Crystal record: V17MnGa2Ge4 (Pmm2)

The starting structure is that of V9GaGeSi (Pmm2), with the V on one of its sites replaced by Mn, and Si replaced by Ge.

VASP relaxed the atoms and the lattice in PBE, with PBE PAW potentials (V_pv, Mn_pv, Ga_d, Ge_d), a 520 eV cutoff, Gaussian smearing of 0.1 eV and 6×6×2 k-points along the computed cell's own vectors. The spins are collinear and spin–orbit coupling is left out, so no moment has an orbital part. An atom's moment is the part within a sphere round it, so the atoms' moments needn't add up to the cell's.

Computing times, on virtual CPUs of a shared server
Method | k-points | Work | Runs | Total CPU time
PBE (VASP) | 6×6×2 | 1 cell of 24 atoms, relaxed | 2 | 6.4 h
A total includes any relaxation, mostly from another method's geometry, and further runs for band edges, spin states, other properties or references, whose cells and meshes can differ.

The PBE formation energy is against the pure elements, each relaxed by the same method, and has no fitted corrections. In a test on known compounds, such values lay typically 0.05 eV per atom from measured enthalpies, and over 0.18 in one case of ten. It doesn't show whether the crystal is stable against other compounds.

Property | Method and value
Net spin moment of the 24-atom cell | PBE gives 0.00 μB
Formation energy | PBE gives −0.283 eV/atom
Volume | PBE gives 13.44 Å³ per atom

In PBE the state given has no atom with a moment of 0.1 μB or more, and no gap or one of under 0.1 eV. Its spins started with sizes of 2.5 μB on V and 4 μB on Mn. The crystal was relaxed from a start with parallel spins. No antiparallel start was tried, and one might keep its moments. The relaxation kept the symmetry of the atoms and their starting spins. Any distortions of under 0.02 Å were then averaged out.

The crystal is orthorhombic (Pmm2). Its 24-atom cell in fractional coordinates:
a, b, c = 4.748, 4.732, 14.356 Å; α, β, γ = 90°, 90°, 90°
V 0.5 0 0.7499
V 0.5 0 0.4144
V 0.2471 0.5 0.0022
V 0.2538 0.5 0.6673
V 0.2514 0.5 0.3301
V 0 0.7547 0.8365
V 0 0.7563 0.4988
V 0 0.7497 0.1649
V 0.5 0 0.9232
V 0.5 0 0.5838
V 0.5 0 0.247
V 0.7529 0.5 0.0022
V 0.7462 0.5 0.6673
V 0.7486 0.5 0.3301
V 0 0.2453 0.8365
V 0 0.2437 0.4988
V 0 0.2503 0.1649
Mn 0.5 0 0.082
Ga 0.5 0.5 0.8352
Ga 0.5 0.5 0.4987
Ge 0.5 0.5 0.166
Ge 0 0 0.0011
Ge 0 0 0.6676
Ge 0 0 0.3313

Spin moments in μB, in the same order of atoms:
PBE: 0.00 0.00 0.00 0.00 0.00 0.00 0.00 0.00 0.00 0.00 0.00 0.00 0.00 0.00 0.00 0.00 0.00 0.00 0.00 0.00 0.00 0.00 0.00 0.00